Monoclinic LiSnCl3 from first principles

LiSnCl3 was built from AgSnCl3 (P1) by replacing Ag by Cu, then replacing Cu by Li.

HSE06: hybrid DFT (VASP), gave the structure
r2SCAN: meta-GGA DFT (VASP), relaxed for itself
SevenNet-l3i5: machine-learned potential, relaxed for itself
SCAN: meta-GGA DFT (VASP), relaxed for itself

Computing times, on virtual CPUs of a shared Intel Xeon server
Method | k-points | One run
HSE06 (VASP) | 4×3×3 | 5 min on 2 CPUs
r2SCAN (VASP) | 7×5×5 | 5.9 min on 1 CPU
SCAN (VASP) | 7×5×5 | 6.2 min on 1 CPU
RS-DDH (VASP) | 4×3×3 | 2.6 min on 4 CPUs
SevenNet-l3i5 | n/a | under 1 s on 1 CPU
One run is the wall time to compute the 5-atom cell from scratch, at fixed geometry with those k-points, plus any analysis of its bands, orbitals and charges, which differs between methods. One run of RS-DDH (VASP) leaves out the run for its permittivity. Semilocal runs correct the energies, forces and stresses of HSE06 (VASP) for a coarse k-mesh, and a single run's time leaves them out.

The HSE06 k-mesh is coarse, which can put its gap about 0.05 eV off.

Property | Method and value
Band gap (eV) | HSE06 gives 4.11, r2SCAN gives 3.54, SCAN gives 3.45
Formation energy (eV/atom) | HSE06 gives −1.366, r2SCAN gives −1.480, SevenNet-l3i5 gives −1.362, SCAN gives −1.478
Volume per atom (Å³) | HSE06 gives 29.25, r2SCAN gives 28.01, SevenNet-l3i5 gives 30.82, SCAN gives 27.64
Bulk modulus (GPa) | SevenNet-l3i5 gives 8
Harmonic-mean electron mass (m_e) | r2SCAN gives 0.637
Shear modulus (GPa) | SevenNet-l3i5 gives 5
Debye temperature from elasticity (K) | SevenNet-l3i5 gives 154
Highest TO phonon at Γ (cm⁻¹) | SevenNet-l3i5 gives 323

In HSE06 the gap is indirect.

At 0 K, PBEsol in the program VASP finds no imaginary vibration at the zone centre, though SevenNet-l3i5 finds it unstable, with imaginary vibration in a supercell of 80 atoms (down to 39i cm⁻¹).

The crystal is monoclinic, Pm (No. 6), with a = 5.742 Å, b = 4.229 Å, c = 6.171 Å, β = 102.6°. Its sites are Cl 1b (0.531, 1/2, 0.916), 1a (0.021, 0, 0.822), 1b (0.097, 1/2, 0.376); Li 1b (0.959, 1/2, 0.989); Sn 1a (0.365, 0, 0.616). Li has 4 Cl at 2.35 to 2.41 Å; Sn has 5 Cl at 2.58 to 2.84 Å.